Crystal record: HfNbAl4 (F-43m)

HfNbAl4 was modelled from ZrNbAl4 (F-43m) by replacing Zr by Hf.

Our DFT code relaxed the cell in r2SCAN, with our DFT code's soft PAW datasets, plane waves to 500 eV, Gaussian smearing of 0.1 eV. A copy was also relaxed with PBEsol (our DFT code).

Computing times, on virtual CPUs of a shared AMD EPYC server
Method | k-points | One run
r2SCAN (our DFT code) | 9×9×9 | 33 s on 1 CPU
PBEsol (our DFT code) | 9×9×9 | 20 s on 1 CPU
OFR2 (VASP) | 9×9×9 | not given
SCAN (GPAW) | 9×9×9 | not given
HSE06 (our DFT code) | 7×7×7 | 66 s on 4 CPUs
PBEsol+DMFT (w2dynamics) | 14×14×14 | not given
One run is the wall time to compute the 6-atom cell from scratch, at fixed geometry with those k-points, plus any analysis of its bands, orbitals and charges, which differs between methods. DMFT's k-points and times are for primitive cells, which can have fewer atoms, and one run covers its bands and all the iterations of its loop.

The plasma energy is the unscreened one, from the bands' slopes on the Fermi surface, which was sampled on a fine grid of its own, and not on the k-mesh. It is not the plasmon's energy, which is shifted by transitions between bands. Among metals that have been measured, Drude fits to optical data mostly come within 10% of such values for simple and noble metals. They are up to about 40% lower for transition metals and their compounds, and lower still for strongly correlated ones. Spin-orbit coupling can matter with Hf: in tests on metals with 5d elements, it lowered the plasma energy by 5% typically and 17% at most. The resistivity is only the part that phonons cause in a perfect, ordered crystal, by the Boltzmann equation with harmonic phonons and no thermal expansion. ABINIT's is scaled to our DFT code's PBEsol plasma energy. In tests, half of 74 compounds measured 1.1 to 2 times r2SCAN's value, or 1.2 to 2.1 times PBEsol's, in part from their defects. A quarter measured more, carbides often several times as much, and a few about a third less than was computed. Spin-orbit coupling is left out, and can matter with Hf: in tests with Ta, W, Re, Ir and Pt, leaving it out put the resistivity 4 to 36% low.

The crystal is cubic (F-43m). Its primitive cell in POSCAR format:
HfNbAl4
1.0
0 3.6647 3.6647
3.6647 0 3.6647
3.6647 3.6647 0
Al Hf Nb
4 1 1
Direct
0.3746 0.8762 0.3746
0.3746 0.3746 0.8762
0.3746 0.3746 0.3746
0.8762 0.3746 0.3746
0 0 0
0.75 0.75 0.75

Formation energy (eV/atom): r2SCAN gives −0.438, PBEsol gives −0.365
Volume per atom (Å³): r2SCAN gives 16.41, PBEsol gives 16.24
Resistivity from phonons at 300 K (mean over directions), in μΩ cm: r2SCAN gives 19.0, PBEsol gives 20.5
Drude plasma energy (mean over directions), in eV: r2SCAN gives 4.07, PBEsol gives 3.96

It has no band gap in r2SCAN, and the states at the Fermi level are mainly Hf d, Nb d and Al p. It has none in HSE06 either. Dynamical mean-field theory (PBEsol+DMFT in w2dynamics; U = 3 eV and J = 0.48 eV on Nb d) describes the paramagnet at 600 K. Such results depend on U and J. The paramagnet is a Fermi liquid. It has a mass enhancement of 1.0 and no large unscreened d moment.

At 0 K, r2SCAN finds no imaginary vibration in a supercell of 48 atoms.